Relaxed structures: YCrFeCoC

Biaxial strain was applied to YCrFeCoC in the (001) plane. Positive strain is tensile. Indices refer to the conventional cell of the ordered crystal (Pmmm). On the tetragonal axes of the simpler crystal in which Cr and Fe aren't told apart, (001) is of the type {100}. The atoms and the rest of the lattice relaxed, so that the only stress is the imposed one.

YCrFeCoC (Pmmm), spin-polarized, relaxed in LDA (our DFT code):
{"group": "Pmmm", "cell": {"a": 3.837, "b": 3.84, "c": 3.944}, "sites": [["C", "1h", 0.5, 0.5, 0.5], ["Co", "1g", 0, 0.5, 0.5], ["Cr", "1f", 0.5, 0.5, 0], ["Fe", "1d", 0.5, 0, 0.5], ["Y", "1a", 0, 0, 0]]}

YCrFeCoC (Pmmm), -1.5% biaxial strain in the (001) plane, spin-polarized, relaxed in PBEsol (Quantum ESPRESSO):
{"group": "Pmmm", "cell": {"a": 3.829, "b": 3.834, "c": 4.002}, "sites": [["C", "1h", 0.5, 0.5, 0.5], ["Co", "1g", 0, 0.5, 0.5], ["Cr", "1f", 0.5, 0.5, 0], ["Fe", "1d", 0.5, 0, 0.5], ["Y", "1a", 0, 0, 0]]}

YCrFeCoC (Pmmm), -1.5% biaxial strain in the (001) plane, spin-polarized, relaxed in LDA (our DFT code):
{"group": "Pmmm", "cell": {"a": 3.78, "b": 3.783, "c": 3.976}, "sites": [["C", "1h", 0.5, 0.5, 0.5], ["Co", "1g", 0, 0.5, 0.5], ["Cr", "1f", 0.5, 0.5, 0], ["Fe", "1d", 0.5, 0, 0.5], ["Y", "1a", 0, 0, 0]]}

YCrFeCoC (Pmmm), -3% biaxial strain in the (001) plane, spin-polarized, relaxed in PBEsol (Quantum ESPRESSO):
{"group": "Pmmm", "cell": {"a": 3.771, "b": 3.775, "c": 4.034}, "sites": [["C", "1h", 0.5, 0.5, 0.5], ["Co", "1g", 0, 0.5, 0.5], ["Cr", "1f", 0.5, 0.5, 0], ["Fe", "1d", 0.5, 0, 0.5], ["Y", "1a", 0, 0, 0]]}

YCrFeCoC (Pmmm), -3% biaxial strain in the (001) plane, spin-polarized, relaxed in LDA (our DFT code):
{"group": "Pmmm", "cell": {"a": 3.722, "b": 3.725, "c": 4.008}, "sites": [["C", "1h", 0.5, 0.5, 0.5], ["Co", "1g", 0, 0.5, 0.5], ["Cr", "1f", 0.5, 0.5, 0], ["Fe", "1d", 0.5, 0, 0.5], ["Y", "1a", 0, 0, 0]]}

YCrFeCoC (Pmmm), -4.5% biaxial strain in the (001) plane, spin-polarized, relaxed in PBEsol (Quantum ESPRESSO):
{"group": "Pmmm", "cell": {"a": 3.713, "b": 3.717, "c": 4.068}, "sites": [["C", "1h", 0.5, 0.5, 0.5], ["Co", "1g", 0, 0.5, 0.5], ["Cr", "1f", 0.5, 0.5, 0], ["Fe", "1d", 0.5, 0, 0.5], ["Y", "1a", 0, 0, 0]]}

YCrFeCoC (Pmmm), -4.5% biaxial strain in the (001) plane, spin-polarized, relaxed in LDA (our DFT code) (doubtful):
{"group": "Pmmm", "cell": {"a": 3.665, "b": 3.667, "c": 4.04}, "sites": [["C", "1h", 0.5, 0.5, 0.5], ["Co", "1g", 0, 0.5, 0.5], ["Cr", "1f", 0.5, 0.5, 0], ["Fe", "1d", 0.5, 0, 0.5], ["Y", "1a", 0, 0, 0]]}

YCrFeCoC (Pmmm), -4.5% biaxial strain in the (001) plane, other dimensions held, spin-polarized, relaxed in PBEsol (Quantum ESPRESSO):
{"group": "Pmmm", "cell": {"a": 3.713, "b": 3.717, "c": 3.969}, "sites": [["C", "1h", 0.5, 0.5, 0.5], ["Co", "1g", 0, 0.5, 0.5], ["Cr", "1f", 0.5, 0.5, 0], ["Fe", "1d", 0.5, 0, 0.5], ["Y", "1a", 0, 0, 0]]}

YCrFeCoC (Pmmm), -4.5% biaxial strain in the (001) plane, other dimensions held, spin-polarized, relaxed in LDA (our DFT code) (doubtful):
{"group": "Pmmm", "cell": {"a": 3.665, "b": 3.667, "c": 3.944}, "sites": [["C", "1h", 0.5, 0.5, 0.5], ["Co", "1g", 0, 0.5, 0.5], ["Cr", "1f", 0.5, 0.5, 0], ["Fe", "1d", 0.5, 0, 0.5], ["Y", "1a", 0, 0, 0]]}
